Relaxed structures: BaCaZnIn

In BaCaZnIn, one Ca atom in 8 was replaced by Na, Zr or Hf. All runs used one cell of 32 atoms, in which the atoms and the lattice relaxed.

BaCaZnIn (F-43m), relaxed in r2SCAN+D3(BJ):
{"group": "F-43m", "cell": {"a": 7.918}, "sites": [["Ba", "4a", 0, 0, 0], ["Ca", "4b", 0, 0, 0.5], ["In", "4c", 0.25, 0.25, 0.25], ["Zn", "4d", 0.25, 0.25, 0.75]]}

BaCaZnIn (F-43m), relaxed in HSE06:
{"group": "F-43m", "cell": {"a": 8.031}, "sites": [["Ba", "4a", 0, 0, 0], ["Ca", "4b", 0, 0, 0.5], ["In", "4c", 0.25, 0.25, 0.25], ["Zn", "4d", 0.25, 0.25, 0.75]]}

Na substituting for Ca in BaCaZnIn (F-43m), 1 in 8, relaxed in r2SCAN:
{"group": "F-43m", "cell": {"a": 15.964}, "sites": [["Ba", "4a", 0, 0, 0], ["Ba", "4b", 0, 0, 0.5], ["Ba", "24g", 0.0017, 0.25, 0.75], ["Ca", "4c", 0.25, 0.25, 0.25], ["Ca", "24f", 0, 0, 0.2503], ["In", "16e", 0.1235, 0.1235, 0.8765], ["In", "16e", 0.1252, 0.1252, 0.3748], ["Na", "4d", 0.25, 0.25, 0.75], ["Zn", "16e", 0.1225, 0.1225, 0.6225], ["Zn", "16e", 0.1242, 0.1242, 0.1242]]}

Na substituting for Ca in BaCaZnIn (F-43m), 1 in 8, relaxed in PBEsol:
{"group": "F-43m", "cell": {"a": 15.688}, "sites": [["Ba", "4a", 0, 0, 0], ["Ba", "4b", 0, 0, 0.5], ["Ba", "24g", 0.0014, 0.25, 0.75], ["Ca", "4c", 0.25, 0.25, 0.25], ["Ca", "24f", 0, 0, 0.2504], ["In", "16e", 0.1238, 0.1238, 0.8762], ["In", "16e", 0.1251, 0.1251, 0.3749], ["Na", "4d", 0.25, 0.25, 0.75], ["Zn", "16e", 0.1226, 0.1226, 0.6226], ["Zn", "16e", 0.1244, 0.1244, 0.1244]]}

Na substituting for Ca in BaCaZnIn (F-43m), 1 in 8, relaxed in r2SCAN+D3(BJ):
{"group": "F-43m", "cell": {"a": 15.832}, "sites": [["Ba", "4a", 0, 0, 0], ["Ba", "4b", 0, 0, 0.5], ["Ba", "24g", 0.0017, 0.25, 0.75], ["Ca", "4c", 0.25, 0.25, 0.25], ["Ca", "24f", 0, 0, 0.2504], ["In", "16e", 0.1238, 0.1238, 0.8762], ["In", "16e", 0.1252, 0.1252, 0.3748], ["Na", "4d", 0.25, 0.25, 0.75], ["Zn", "16e", 0.1229, 0.1229, 0.6229], ["Zn", "16e", 0.1245, 0.1245, 0.1245]]}

Na substituting for Ca in BaCaZnIn (F-43m), 1 in 8, relaxed in HSE06:
{"group": "F-43m", "cell": {"a": 16.062}, "sites": [["Ba", "4a", 0, 0, 0], ["Ba", "4b", 0, 0, 0.5], ["Ba", "24g", 0.0015, 0.25, 0.75], ["Ca", "4c", 0.25, 0.25, 0.25], ["Ca", "24f", 0, 0, 0.2503], ["In", "16e", 0.1238, 0.1238, 0.8762], ["In", "16e", 0.1252, 0.1252, 0.3748], ["Na", "4d", 0.25, 0.25, 0.75], ["Zn", "16e", 0.1236, 0.1236, 0.6236], ["Zn", "16e", 0.1243, 0.1243, 0.1243]]}

Zr substituting for Ca in BaCaZnIn (F-43m), 1 in 8, relaxed in r2SCAN:
{"group": "F-43m", "cell": {"a": 15.915}, "sites": [["Ba", "4a", 0, 0, 0], ["Ba", "4b", 0, 0, 0.5], ["Ba", "24g", 0.0055, 0.25, 0.25], ["Ca", "4c", 0.25, 0.25, 0.25], ["Ca", "24f", 0, 0, 0.2499], ["In", "16e", 0.1258, 0.1258, 0.3742], ["In", "16e", 0.1365, 0.1365, 0.8635], ["Zn", "16e", 0.1287, 0.1287, 0.1287], ["Zn", "16e", 0.1425, 0.1425, 0.6425], ["Zr", "4d", 0.25, 0.25, 0.75]]}

Zr substituting for Ca in BaCaZnIn (F-43m), 1 in 8, relaxed in PBEsol:
{"group": "F-43m", "cell": {"a": 15.646}, "sites": [["Ba", "4a", 0, 0, 0], ["Ba", "4b", 0, 0, 0.5], ["Ba", "24g", 0.0053, 0.25, 0.25], ["Ca", "4c", 0.25, 0.25, 0.25], ["Ca", "24f", 0, 0, 0.2494], ["In", "16e", 0.1255, 0.1255, 0.3745], ["In", "16e", 0.1356, 0.1356, 0.8644], ["Zn", "16e", 0.1281, 0.1281, 0.1281], ["Zn", "16e", 0.1412, 0.1412, 0.6412], ["Zr", "4d", 0.25, 0.25, 0.75]]}

Zr substituting for Ca in BaCaZnIn (F-43m), 1 in 8, relaxed in r2SCAN+D3(BJ):
{"group": "F-43m", "cell": {"a": 15.784}, "sites": [["Ba", "4a", 0, 0, 0], ["Ba", "4b", 0, 0, 0.5], ["Ba", "24g", 0.0053, 0.25, 0.25], ["Ca", "4c", 0.25, 0.25, 0.25], ["Ca", "24f", 0, 0, 0.2497], ["In", "16e", 0.1258, 0.1258, 0.3742], ["In", "16e", 0.1358, 0.1358, 0.8642], ["Zn", "16e", 0.1286, 0.1286, 0.1286], ["Zn", "16e", 0.1414, 0.1414, 0.6414], ["Zr", "4d", 0.25, 0.25, 0.75]]}

Zr substituting for Ca in BaCaZnIn (F-43m), 1 in 8, relaxed in HSE06:
{"group": "F-43m", "cell": {"a": 16.003}, "sites": [["Ba", "4a", 0, 0, 0], ["Ba", "4b", 0, 0, 0.5], ["Ba", "24g", 0.0055, 0.25, 0.25], ["Ca", "4c", 0.25, 0.25, 0.25], ["Ca", "24f", 0, 0, 0.2504], ["In", "16e", 0.1259, 0.1259, 0.3741], ["In", "16e", 0.1375, 0.1375, 0.8625], ["Zn", "16e", 0.1287, 0.1287, 0.1287], ["Zn", "16e", 0.1423, 0.1423, 0.6423], ["Zr", "4d", 0.25, 0.25, 0.75]]}

Hf substituting for Ca in BaCaZnIn (F-43m), 1 in 8, relaxed in r2SCAN:
{"group": "F-43m", "cell": {"a": 15.907}, "sites": [["Ba", "4a", 0, 0, 0], ["Ba", "4b", 0, 0, 0.5], ["Ba", "24g", 0.0053, 0.25, 0.25], ["Ca", "4c", 0.25, 0.25, 0.25], ["Ca", "24f", 0, 0, 0.25], ["Hf", "4d", 0.25, 0.25, 0.75], ["In", "16e", 0.1261, 0.1261, 0.3739], ["In", "16e", 0.1373, 0.1373, 0.8627], ["Zn", "16e", 0.129, 0.129, 0.129], ["Zn", "16e", 0.144, 0.144, 0.644]]}

Hf substituting for Ca in BaCaZnIn (F-43m), 1 in 8, relaxed in PBEsol:
{"group": "F-43m", "cell": {"a": 15.638}, "sites": [["Ba", "4a", 0, 0, 0], ["Ba", "4b", 0, 0, 0.5], ["Ba", "24g", 0.005, 0.25, 0.25], ["Ca", "4c", 0.25, 0.25, 0.25], ["Ca", "24f", 0, 0, 0.2495], ["Hf", "4d", 0.25, 0.25, 0.75], ["In", "16e", 0.1258, 0.1258, 0.3742], ["In", "16e", 0.1361, 0.1361, 0.8639], ["Zn", "16e", 0.1285, 0.1285, 0.1285], ["Zn", "16e", 0.1422, 0.1422, 0.6422]]}

Hf substituting for Ca in BaCaZnIn (F-43m), 1 in 8, relaxed in r2SCAN+D3(BJ):
{"group": "F-43m", "cell": {"a": 15.776}, "sites": [["Ba", "4a", 0, 0, 0], ["Ba", "4b", 0, 0, 0.5], ["Ba", "24g", 0.0051, 0.25, 0.25], ["Ca", "4c", 0.25, 0.25, 0.25], ["Ca", "24f", 0, 0, 0.2498], ["Hf", "4d", 0.25, 0.25, 0.75], ["In", "16e", 0.1261, 0.1261, 0.3739], ["In", "16e", 0.1366, 0.1366, 0.8634], ["Zn", "16e", 0.1289, 0.1289, 0.1289], ["Zn", "16e", 0.1429, 0.1429, 0.6429]]}

Hf substituting for Ca in BaCaZnIn (F-43m), 1 in 8, relaxed in HSE06:
{"group": "F-43m", "cell": {"a": 15.995}, "sites": [["Ba", "4a", 0, 0, 0], ["Ba", "4b", 0, 0, 0.5], ["Ba", "24g", 0.0051, 0.25, 0.25], ["Ca", "4c", 0.25, 0.25, 0.25], ["Ca", "24f", 0, 0, 0.2505], ["Hf", "4d", 0.25, 0.25, 0.75], ["In", "16e", 0.1263, 0.1263, 0.3737], ["In", "16e", 0.1377, 0.1377, 0.8623], ["Zn", "16e", 0.129, 0.129, 0.129], ["Zn", "16e", 0.1428, 0.1428, 0.6428]]}
